Relaxed structures: Sr4OCl6

One point defect at a time was put into Sr4OCl6: Cl vacancy (4-fold site); He interstitial. The perfect cell has 44 atoms. Its lattice was held, and the atoms relaxed.

Sr4OCl6 (P63mc), relaxed in r2SCAN+D4:
{"group": "P6_3mc", "cell": {"a": 9.462, "c": 7.192}, "sites": [["Cl", "6c", 0.0665, 0.5332, 0.7193], ["Cl", "6c", 0.1402, 0.2805, 0.0394], ["O", "2b", "1/3", "2/3", 0.3266], ["Sr", "2b", "1/3", "2/3", 0.0003], ["Sr", "6c", 0.1966, 0.3932, 0.4309]]}

A neutral Cl vacancy (4-fold site) in Sr4OCl6 (P63mc), 44-atom cell, spin-polarized, relaxed in HSE06:
43
Lattice="9.5093 0 0 -4.7546 8.2353 0 0 0 14.5301" pbc="T T T"
Sr 0.055 5.458 0.01
Cl 0.008 2.307 0.307
Cl 2.761 7.075 0.307
Cl 4.724 0.547 1.577
Cl 2.878 3.829 1.574
Cl 6.643 3.871 1.577
O 0.016 5.481 2.364
Sr 0.007 3.246 3.133
Sr -1.94 6.61 3.07
Sr 1.947 6.606 3.133
Sr 4.753 2.746 3.637
Cl 2.016 1.16 3.932
Cl 7.481 1.171 3.916
Cl 4.758 5.91 3.932
Cl -1.885 4.405 5.212
Cl 1.883 4.403 5.225
Cl -0.003 7.665 5.212
O 4.752 2.746 5.99
Sr 2.813 1.624 6.753
Sr 6.691 1.627 6.752
Sr 4.755 4.987 6.753
Sr -0.012 5.497 7.273
Cl -0.005 2.328 7.567
Cl -2.743 7.074 7.577
Cl 2.736 7.076 7.567
Cl 2.867 3.835 8.845
Cl 4.753 0.578 8.858
Cl 6.631 3.831 8.858
O -0.009 5.495 9.63
Sr -0.01 3.253 10.387
Sr -1.948 6.615 10.4
Sr 1.932 6.617 10.387
Sr 4.735 2.756 10.914
Cl 2.008 1.163 11.205
Cl 7.483 1.17 11.209
Cl 4.751 5.915 11.205
Cl -1.887 4.42 12.513
Cl 1.892 4.398 12.457
Cl -0.016 7.659 12.513
O 4.752 2.747 13.273
Sr 2.823 1.588 14.026
Sr 6.695 1.625 14.026
Sr 4.791 4.996 14.026

A neutral Cl vacancy (4-fold site) in Sr4OCl6 (P63mc), 44-atom cell, spin-polarized, relaxed in PBEsol:
43
Lattice="9.3876 0 0 -4.6938 8.1299 0 0 0 14.2828" pbc="T T T"
Sr 0.058 5.387 0
Cl 0.006 2.289 0.288
Cl 2.714 6.98 0.288
Cl 4.656 0.512 1.548
Cl 2.822 3.791 1.547
Cl 6.578 3.842 1.548
O 0.016 5.411 2.337
Sr -1.922 6.529 3.039
Sr 0.008 3.194 3.091
Sr 1.932 6.526 3.091
Sr 4.691 2.711 3.562
Cl 7.374 1.162 3.831
Cl 1.999 1.148 3.852
Cl 4.699 5.825 3.852
Cl -1.879 4.336 5.126
Cl 1.88 4.335 5.137
Cl -0.001 7.589 5.126
O 4.692 2.711 5.898
Sr 6.616 1.6 6.645
Sr 2.769 1.598 6.65
Sr 4.695 4.933 6.65
Sr -0.008 5.425 7.139
Cl -0.004 2.306 7.424
Cl -2.699 6.978 7.435
Cl 2.695 6.98 7.424
Cl 4.694 0.548 8.709
Cl 2.811 3.797 8.694
Cl 6.566 3.791 8.709
O -0.007 5.424 9.479
Sr -0.01 3.201 10.221
Sr -1.931 6.535 10.235
Sr 1.917 6.538 10.221
Sr 4.675 2.721 10.717
Cl 1.991 1.154 10.996
Cl 7.379 1.16 11.009
Cl 4.69 5.829 10.996
Cl 1.89 4.329 12.245
Cl -1.88 4.353 12.302
Cl -0.016 7.582 12.302
O 4.687 2.714 13.061
Sr 2.774 1.562 13.795
Sr 6.615 1.601 13.803
Sr 4.729 4.947 13.795

A neutral Cl vacancy (4-fold site) in Sr4OCl6 (P63mc), 44-atom cell, spin-polarized, relaxed in r2SCAN:
43
Lattice="9.4904 0 0 -4.7452 8.219 0 0 0 14.4463" pbc="T T T"
Sr 0.057 5.447 0.006
Cl 0.007 2.298 0.292
Cl 2.758 7.064 0.292
Cl 4.716 0.526 1.573
Cl 2.858 3.829 1.569
Cl 6.648 3.872 1.573
O 0.017 5.47 2.359
Sr 0.007 3.232 3.121
Sr -1.945 6.602 3.056
Sr 1.949 6.597 3.121
Sr 4.743 2.741 3.612
Cl 2.003 1.153 3.899
Cl 7.471 1.166 3.881
Cl 4.748 5.908 3.899
Cl -1.898 4.389 5.187
Cl 1.895 4.385 5.2
Cl -0.005 7.668 5.187
O 4.743 2.741 5.964
Sr 2.8 1.616 6.721
Sr 6.685 1.62 6.719
Sr 4.745 4.986 6.721
Sr -0.01 5.485 7.225
Cl -0.005 2.313 7.51
Cl -2.747 7.065 7.52
Cl 2.739 7.067 7.51
Cl 4.743 0.559 8.813
Cl 2.844 3.837 8.798
Cl 6.633 3.832 8.813
O -0.007 5.484 9.581
Sr -0.009 3.238 10.332
Sr -1.95 6.605 10.342
Sr 1.936 6.607 10.332
Sr 4.723 2.752 10.849
Cl 1.997 1.157 11.124
Cl 7.476 1.163 11.135
Cl 4.742 5.911 11.124
Cl -1.898 4.402 12.443
Cl 1.906 4.379 12.39
Cl -0.016 7.661 12.443
O 4.74 2.743 13.207
Sr 2.809 1.574 13.952
Sr 6.687 1.619 13.953
Sr 4.786 5 13.952

A neutral Cl vacancy (4-fold site) in Sr4OCl6 (P63mc), 44-atom cell, spin-polarized, relaxed in r2SCAN+D4:
43
Lattice="9.4623 0 0 -4.7312 8.1946 0 0 0 14.3841" pbc="T T T"
Sr 0.058 5.43 0.003
Cl 0.007 2.284 0.286
Cl 2.757 7.046 0.286
Cl 4.704 0.52 1.569
Cl 2.845 3.82 1.564
Cl 6.633 3.861 1.569
O 0.017 5.454 2.35
Sr -1.943 6.585 3.039
Sr 0.006 3.22 3.109
Sr 1.946 6.579 3.109
Sr 4.729 2.733 3.595
Cl 1.991 1.147 3.88
Cl 7.455 1.159 3.861
Cl 4.734 5.897 3.88
Cl -1.898 4.374 5.165
Cl 1.894 4.369 5.179
Cl -0.006 7.651 5.165
O 4.728 2.733 5.94
Sr 2.789 1.61 6.693
Sr 6.667 1.614 6.692
Sr 4.731 4.974 6.693
Sr -0.011 5.469 7.191
Cl -0.006 2.3 7.473
Cl -2.744 7.047 7.484
Cl 2.736 7.049 7.473
Cl 4.729 0.553 8.778
Cl 2.831 3.829 8.762
Cl 6.617 3.823 8.778
O -0.008 5.468 9.541
Sr -0.009 3.226 10.289
Sr -1.947 6.587 10.298
Sr 1.933 6.59 10.289
Sr 4.707 2.746 10.803
Cl 1.984 1.15 11.074
Cl 7.458 1.157 11.084
Cl 4.727 5.901 11.074
Cl 1.907 4.362 12.336
Cl -1.897 4.387 12.391
Cl -0.017 7.643 12.391
O 4.725 2.735 13.155
Sr 2.798 1.562 13.895
Sr 6.669 1.613 13.895
Sr 4.777 4.991 13.895

A neutral He interstitial in Sr4OCl6 (P63mc), 44-atom cell, relaxed in HSE06:
{"group": "P3m1", "cell": {"a": 9.509, "c": 14.53}, "sites": [["Cl", "3d", 0.0688, 0.5344, 0.8586], ["Cl", "3d", 0.07, 0.535, 0.3592], ["Cl", "3d", 0.1412, 0.2824, 0.521], ["Cl", "3d", 0.1433, 0.2866, 0.0191], ["Cl", "3d", 0.2822, 0.1411, 0.7707], ["Cl", "3d", 0.2853, 0.1426, 0.272], ["Cl", "3d", 0.5346, 0.0692, 0.6094], ["Cl", "3d", 0.5348, 0.0697, 0.1092], ["He", "1a", 0, 0, 0.1445], ["O", "1b", "1/3", "2/3", 0.1626], ["O", "1b", "1/3", "2/3", 0.6626], ["O", "1c", "2/3", "1/3", 0.4134], ["O", "1c", "2/3", "1/3", 0.9124], ["Sr", "1b", "1/3", "2/3", 0.0001], ["Sr", "1b", "1/3", "2/3", 0.5007], ["Sr", "1c", "2/3", "1/3", 0.2513], ["Sr", "1c", "2/3", "1/3", 0.7504], ["Sr", "3d", 0.1973, 0.3946, 0.715], ["Sr", "3d", 0.1975, 0.3951, 0.215], ["Sr", "3d", 0.3947, 0.1974, 0.4658], ["Sr", "3d", 0.3948, 0.1974, 0.9646]]}

A neutral He interstitial in Sr4OCl6 (P63mc), 44-atom cell, relaxed in PBEsol:
{"group": "P3m1", "cell": {"a": 9.388, "c": 14.283}, "sites": [["Cl", "3d", 0.066, 0.533, 0.8588], ["Cl", "3d", 0.0673, 0.5336, 0.3593], ["Cl", "3d", 0.1418, 0.2835, 0.52], ["Cl", "3d", 0.1438, 0.2876, 0.0181], ["Cl", "3d", 0.2833, 0.1416, 0.7698], ["Cl", "3d", 0.2864, 0.1432, 0.271], ["Cl", "3d", 0.5332, 0.0664, 0.6096], ["Cl", "3d", 0.5335, 0.067, 0.1094], ["He", "1a", 0, 0, 0.1438], ["O", "1b", "1/3", "2/3", 0.1634], ["O", "1b", "1/3", "2/3", 0.6635], ["O", "1c", "2/3", "1/3", 0.4143], ["O", "1c", "2/3", "1/3", 0.9133], ["Sr", "1b", "1/3", "2/3", 0.4999], ["Sr", "1b", "1/3", "2/3", 0.9993], ["Sr", "1c", "2/3", "1/3", 0.2506], ["Sr", "1c", "2/3", "1/3", 0.7497], ["Sr", "3d", 0.1967, 0.3934, 0.7158], ["Sr", "3d", 0.1969, 0.3937, 0.2157], ["Sr", "3d", 0.3935, 0.1967, 0.4666], ["Sr", "3d", 0.3936, 0.1968, 0.9654]]}

A neutral He interstitial in Sr4OCl6 (P63mc), 44-atom cell, relaxed in r2SCAN:
{"group": "P3m1", "cell": {"a": 9.49, "c": 14.446}, "sites": [["Cl", "3d", 0.0665, 0.5333, 0.859], ["Cl", "3d", 0.0678, 0.5339, 0.3596], ["Cl", "3d", 0.1406, 0.2812, 0.5201], ["Cl", "3d", 0.1426, 0.2853, 0.0182], ["Cl", "3d", 0.281, 0.1405, 0.7698], ["Cl", "3d", 0.2841, 0.1421, 0.2711], ["Cl", "3d", 0.5334, 0.0669, 0.6098], ["Cl", "3d", 0.5337, 0.0675, 0.1096], ["He", "1a", 0, 0, 0.1442], ["O", "1b", "1/3", "2/3", 0.1631], ["O", "1b", "1/3", "2/3", 0.6632], ["O", "1c", "2/3", "1/3", 0.414], ["O", "1c", "2/3", "1/3", 0.913], ["Sr", "1b", "1/3", "2/3", 0.5004], ["Sr", "1b", "1/3", "2/3", 0.9998], ["Sr", "1c", "2/3", "1/3", 0.251], ["Sr", "1c", "2/3", "1/3", 0.7501], ["Sr", "3d", 0.1968, 0.3936, 0.7154], ["Sr", "3d", 0.197, 0.3939, 0.2153], ["Sr", "3d", 0.3937, 0.1969, 0.4662], ["Sr", "3d", 0.3938, 0.1969, 0.965]]}

A neutral He interstitial in Sr4OCl6 (P63mc), 44-atom cell, relaxed in r2SCAN+D4:
{"group": "P3m1", "cell": {"a": 9.462, "c": 14.384}, "sites": [["Cl", "3d", 0.0659, 0.5329, 0.8591], ["Cl", "3d", 0.0671, 0.5336, 0.3597], ["Cl", "3d", 0.1402, 0.2805, 0.5199], ["Cl", "3d", 0.1423, 0.2847, 0.0179], ["Cl", "3d", 0.2802, 0.1401, 0.7696], ["Cl", "3d", 0.2834, 0.1417, 0.2709], ["Cl", "3d", 0.5331, 0.0662, 0.6099], ["Cl", "3d", 0.5334, 0.0668, 0.1097], ["He", "1a", 0, 0, 0.1438], ["O", "1b", "1/3", "2/3", 0.1632], ["O", "1b", "1/3", "2/3", 0.6634], ["O", "1c", "2/3", "1/3", 0.4142], ["O", "1c", "2/3", "1/3", 0.9132], ["Sr", "1b", "1/3", "2/3", 0.5003], ["Sr", "1b", "1/3", "2/3", 0.9997], ["Sr", "1c", "2/3", "1/3", 0.2509], ["Sr", "1c", "2/3", "1/3", 0.75], ["Sr", "3d", 0.1966, 0.3932, 0.7155], ["Sr", "3d", 0.1968, 0.3935, 0.2154], ["Sr", "3d", 0.3934, 0.1967, 0.4663], ["Sr", "3d", 0.3934, 0.1967, 0.9651]]}
